Computed properties of ZrTi2Se3H3I3 (Cm)

ZrTi2Se3H3I3 was derived from ZrSeHI (R3m) by replacing 66.7% of the Zr by Ti in an ordered pattern.

How was it computed?
HSE06+D3: hybrid DFT (VASP), gave the structure
r2SCAN+D3(BJ): meta-GGA DFT (our DFT code), relaxed for itself
PET-OMAD-S+D3(BJ): machine-learned potential, relaxed for itself

Computing times, on virtual CPUs of a shared AMD EPYC server
Method | k-points | One run
HSE06+D3 (VASP) | 2×2×2 | not given
r2SCAN+D3(BJ) (our DFT code) | 5×5×4 | 1.8 min on 1 CPU
r2SCAN+rVV10 (VASP) | 5×5×4 | not given
MS-B86bl (VASP) | 5×5×4 | not given
DD-RSH-CAM (VASP) | 3×3×2 | not given
PET-OMAD-S+D3(BJ) | n/a | under 1 s on 1 CPU
One run is the wall time to compute the 12-atom cell from scratch, at fixed geometry with those k-points, plus any analysis of its bands, orbitals and charges, which differs between methods. One run of DD-RSH-CAM (VASP) leaves out the run for its permittivity. Semilocal runs correct the energies, forces and stresses of HSE06+D3 (VASP) for a coarse k-mesh, and a single run's time leaves them out.

Spin-orbit coupling is left out of the properties listed below, though the crystal holds I. The formation energy's elemental references include the I2 molecule. HSE06+D3 (VASP): In tests on layered crystals, this functional mostly had a layer's own lattice within 1%, but put the layers 2 to 3% too far apart. The HSE06+D3 k-mesh is coarse, which can put its gap about 0.1 eV off.

Where are the atoms?
data_ZrTi2Se3H3I3
_symmetry_space_group_name_H-M 'Cm'
_symmetry_Int_Tables_number 8
_cell_length_a 6.133
_cell_length_b 10.624
_cell_length_c 7.331
_cell_angle_alpha 90
_cell_angle_beta 106.18
_cell_angle_gamma 90
loop_
_atom_site_label
_atom_site_fract_x
_atom_site_fract_y
_atom_site_fract_z
H1 0.3336 0.3281 0.9847
H2 0.3176 0 0.9846
Se1 0.07 0.3265 0.2309
Se2 0.0908 0 0.2308
Ti1 0.1663 0.1667 0.999
Zr1 0.6667 0 0.0001
I1 0.4007 0.1693 0.7097
I2 0.908 0 0.7087

What does the calculation predict?
Band gap (eV): HSE06+D3 gives 1.64, r2SCAN+D3(BJ) gives 1.06
Formation energy (eV/atom): r2SCAN+D3(BJ) gives −1.006, PET-OMAD-S+D3(BJ) gives −1.003
Volume per atom (Å³): HSE06+D3 gives 19.12, r2SCAN+D3(BJ) gives 19.26, PET-OMAD-S+D3(BJ) gives 17.54
Bulk modulus (GPa): PET-OMAD-S+D3(BJ) gives 55

In HSE06+D3 the gap is indirect; the conduction edge is mainly Ti d.

What is known of its stability?
At 0 K, HSE06+D3 finds no imaginary vibration at the zone centre. Its HSE06+D3 energy of mixing from ZrSeHI and TiSeHI in the R3m structure is +11 meV/atom.